Relaxed structures: Sc2Ni3Cu3

In Sc2Ni3Cu3, a fraction x of the Sc atoms was replaced by Mn. Every composition used one cell of 16 atoms with 4 of these sites, and the atoms and the lattice relaxed.

Sc3MnNi6Cu6 (R3), spin-polarized, relaxed in PBEsol (VASP):
{"group": "R3", "cell": {"a": 6.967, "c": 14.609}, "sites": [["Cu", "9b", 0.0036, 0.2338, 0.2479], ["Cu", "9b", 0.0046, 0.2763, 0.7504], ["Mn", "3a", 0, 0, 0.1045], ["Ni", "9b", 0.0044, 0.6996, 0.0021], ["Ni", "9b", 0.0185, 0.6703, 0.1644], ["Sc", "3a", 0, 0, 0.3962], ["Sc", "3a", 0, 0, 0.6118], ["Sc", "3a", 0, 0, 0.8932]]}

ScMnNi3Cu3 (R3), spin-polarized, relaxed in r2SCAN (VASP):
{"group": "R3", "cell": {"a": 6.955, "c": 7.322}, "sites": [["Cu", "9b", 0.0057, 0.7531, 0.5043], ["Mn", "3a", 0, 0, 0.7869], ["Ni", "9b", 0.0017, 0.312, 0.9984], ["Sc", "3a", 0, 0, 0.2049]]}

ScMnNi3Cu3 (R3), spin-polarized, relaxed in PBEsol (VASP):
{"group": "R3", "cell": {"a": 6.889, "c": 7.245}, "sites": [["Cu", "9b", 0.0051, 0.7493, 0.5037], ["Mn", "3a", 0, 0, 0.785], ["Ni", "9b", 0.0242, 0.3566, 0.666], ["Sc", "3a", 0, 0, 0.2059]]}

ScMn3Ni6Cu6 (R3), spin-polarized, relaxed in PBEsol (VASP):
{"group": "R3", "cell": {"a": 6.777, "c": 14.421}, "sites": [["Cu", "9b", 0.0033, 0.2832, 0.7479], ["Cu", "9b", 0.0981, 0.4301, 0.9158], ["Mn", "3a", 0, 0, 0.1068], ["Mn", "3a", 0, 0, 0.3911], ["Mn", "3a", 0, 0, 0.6136], ["Ni", "9b", 0.0007, 0.6888, 0.0029], ["Ni", "9b", 0.048, 0.6678, 0.1659], ["Sc", "3a", 0, 0, 0.891]]}

Mn2Ni3Cu3 (R32), spin-polarized, relaxed in r2SCAN (VASP):
{"group": "R32", "cell": {"a": 6.763, "c": 7.285}, "sites": [["Cu", "9e", 0, 0.741, 0.5], ["Mn", "6c", 0, 0, 0.2186], ["Ni", "9d", 0, 0.2984, 0]]}

Mn2Ni3Cu3 (R32), spin-polarized, relaxed in PBEsol (VASP):
{"group": "R32", "cell": {"a": 6.657, "c": 7.234}, "sites": [["Cu", "9e", 0, 0.7392, 0.5], ["Mn", "6c", 0, 0, 0.2232], ["Ni", "9d", 0, 0.2939, 0]]}
